Computed properties of Ni2AuAg (C2/m)

The starting structure is that of PtAu (R-3m), with half of the Au replaced by Ag and Pt replaced by Ni in one ordered arrangement.

Method
The geometry is from PBE (420 eV cutoff) under symmetry constraints. Single-point runs followed with r2SCAN. Values from the machine-learned potential PET-OMat-S follow a separate relaxation.

Computing times, on virtual CPUs of a shared Intel Xeon (Granite Rapids) server
Method | k-points | One run
PBE | 14×14×8 | 40 s on 16 CPUs
r2SCAN | 14×14×8 | 2.2 min on 6 CPUs
PET-OMat-S | n/a | under 1 s on 1 CPU
One run is the wall time to compute the 4-atom cell from scratch, at fixed geometry with those k-points, plus any analysis of its bands, orbitals and charges, which differs between methods.

The density of states is a broadened average over interpolated bands, and can be 20% or more from the value at the Fermi level itself. The Fermi velocity is from interpolated bands, which at times puts it 10 to 20% too low. Bulk Ni2AuAg was computed with parallel spins. At its relaxed geometry under PBE, the lower of two antiparallel starts ends within 15 meV per magnetic atom, so the true order is left open.

Properties
Formation energy (eV/atom): PBE gives 0.214, PET-OMat-S gives 0.205
Spin moment per atom (μB): PBE gives 0.21, r2SCAN gives 0.31
Volume per atom (Å³): PBE gives 14.53, PET-OMat-S gives 14.39
Bulk modulus (GPa): PET-OMat-S gives 145
Density of states at E_F (states/eV per atom): PBE gives 1.17, r2SCAN gives 0.94
Highest phonon at Γ (cm⁻¹): PBE gives 229, PET-OMat-S gives 235
Mean Fermi velocity (10⁵ m/s): PBE gives 2.8, r2SCAN gives 3.6

It has no band gap in PBE, and the states at the Fermi level are mainly Ni d.

Stability
At 0 K, PBE finds no imaginary vibration at the zone centre. In PBE it is unstable against its elements.

Structure
The crystal is monoclinic, C2/m (No. 12), with a = 8.848 Å, b = 2.773 Å, c = 4.816 Å, β = 100.3°. Its sites are Ni 4i (0.248, 0, 0.743); Ag 2a (0, 0, 0); Au 2d (0, 1/2, 1/2).